Relaxed structures: Hf2Pd

The outermost plane of Pd on both faces of a (100) film of Hf2Pd was replaced by Ag, Au or Hg. The film has 15 atoms in its cell. They relaxed, at the in-plane lattice that an earlier step gave it.

A (100) film of Hf2Pd, about 8 Å thick, relaxed in PBEsol:
15
Lattice="10.6329 0 0 0 3.259 0 0 0 19.5236" pbc="T T F"
Hf 1.708 1.629 6.61
Pd 5.316 1.629 6.645
Hf 8.925 1.629 6.61
Pd 0 0 8.045
Hf 3.685 0 8.122
Hf 6.948 0 8.122
Hf 1.688 1.629 9.762
Pd 5.316 1.629 9.762
Hf 8.945 1.629 9.762
Hf 3.685 0 11.402
Hf 6.948 0 11.402
Pd 0 0 11.479
Hf 1.708 1.629 12.914
Pd 5.316 1.629 12.879
Hf 8.925 1.629 12.914

A (100) film of Hf2Pd, about 8 Å thick, with Ag for the outermost Pd, relaxed in PBEsol:
15
Lattice="10.6329 0 0 0 3.259 0 0 0 19.3051" pbc="T T F"
Ag 5.316 1.629 6.359
Hf 1.737 1.629 6.468
Hf 8.896 1.629 6.468
Pd 0 0 7.877
Hf 3.607 0 8.053
Hf 7.026 0 8.053
Hf 1.618 1.629 9.653
Pd 5.316 1.629 9.653
Hf 9.015 1.629 9.653
Hf 3.607 0 11.253
Hf 7.026 0 11.253
Pd 0 0 11.428
Hf 1.737 1.629 12.837
Hf 8.896 1.629 12.837
Ag 5.316 1.629 12.946

A (100) film of Hf2Pd, about 8 Å thick, with Au for the outermost Pd, relaxed in PBEsol:
15
Lattice="10.6329 0 0 0 3.259 0 0 0 19.3051" pbc="T T F"
Hf 1.735 1.629 6.468
Au 5.316 1.629 6.486
Hf 8.898 1.629 6.468
Pd 0 0 7.88
Hf 3.612 0 8.037
Hf 7.021 0 8.037
Hf 1.627 1.629 9.653
Pd 5.316 1.629 9.653
Hf 9.006 1.629 9.653
Hf 3.612 0 11.268
Hf 7.021 0 11.268
Pd 0 0 11.425
Hf 1.735 1.629 12.837
Au 5.316 1.629 12.819
Hf 8.898 1.629 12.837

A (100) film of Hf2Pd, about 8 Å thick, with Hg for the outermost Pd, relaxed in PBEsol:
15
Lattice="10.6329 0 0 0 3.259 0 0 0 19.3051" pbc="T T F"
Hg 5.316 1.629 6.267
Hf 1.756 1.629 6.46
Hf 8.877 1.629 6.46
Pd 0 0 7.788
Hf 3.576 0 8.063
Hf 7.057 0 8.063
Hf 1.585 1.629 9.653
Pd 5.316 1.629 9.653
Hf 9.048 1.629 9.653
Hf 3.576 0 11.242
Hf 7.057 0 11.242
Pd 0 0 11.518
Hf 1.756 1.629 12.845
Hf 8.877 1.629 12.845
Hg 5.316 1.629 13.038
